Crystal record: Ga4Al3N5As2 (Cm)

This crystal was derived from Ga4Al3N5P2 (Cm; itself made from GaN by substitution) by replacing P by As.

How was it computed?
We optimised the atoms and lattice with plane-wave r2SCAN in our DFT code, keeping the symmetry. For comparison we relaxed it with PBEsol (our DFT code) and the machine-learned potential PET-MAD-S 1.6.

Computing times, on virtual CPUs of a shared AMD EPYC server
Method | k-points | One run
r2SCAN (our DFT code) | 9×7×9 | 4.2 min on 2 CPUs
r2SCAN (VASP) | 9×7×9 | not given
PBEsol (our DFT code) | 9×7×9 | 4.4 min on 1 CPU
r2SCAN+D3(BJ) (VASP) | 9×7×9 | not given
mTASK (VASP) | 9×7×9 | not given
HSE06 (our DFT code) | 9×7×9 | 4.6 min on 16 CPUs
PET-MAD-S 1.6 | n/a | 1.2 s on 1 CPU
One run is the wall time to compute the 14-atom cell from scratch, at fixed geometry with those k-points, plus any analysis of its bands, orbitals and charges, which differs between methods.

The density of states is a broadened average over interpolated bands, and can be 20% or more from the value at the Fermi level itself.

What does the calculation predict?
Method | Formation energy (eV/atom) | Volume per atom (Å³) | Bulk modulus (GPa) | Density of states within 0.4 eV of E_F (states/eV per atom)
r2SCAN | −0.600 | 13.61 | n/a | 0.06
PBEsol | −0.526 | 13.38 | n/a | 0.10
PET-MAD-S 1.6 | −0.621 | 13.59 | 136 | n/a

It has no band gap in r2SCAN. It has none in HSE06 either.

What is known of its stability?
At 0 K, PET-MAD-S 1.6 finds no imaginary vibration in a supercell of 56 atoms.

Where are the atoms?
The crystal is monoclinic, Cm (No. 8), with a = 25.152 Å, b = 3.348 Å, c = 4.600 Å, β = 100.3°. Its sites are N 2a (0.3388, 0, 0.596), 2a (0.7788, 0, 0.014), 2a (0.2147, 0, 0.450), 2a (0.6520, 0, 0.893), 2a (0.0892, 0, 0.335); Al 2a (0.0189, 0, 0.109), 2a (0.4089, 0, 0.497), 2a (0.8372, 0, 0.808); As 2a (0.5054, 0, 0.743), 2a (0.9219, 0, 0.154); Ga 2a (0.2786, 0, 0.255), 2a (0.7147, 0, 0.693), 2a (0.1508, 0, 0.130), 2a (0.5901, 0, 0.571).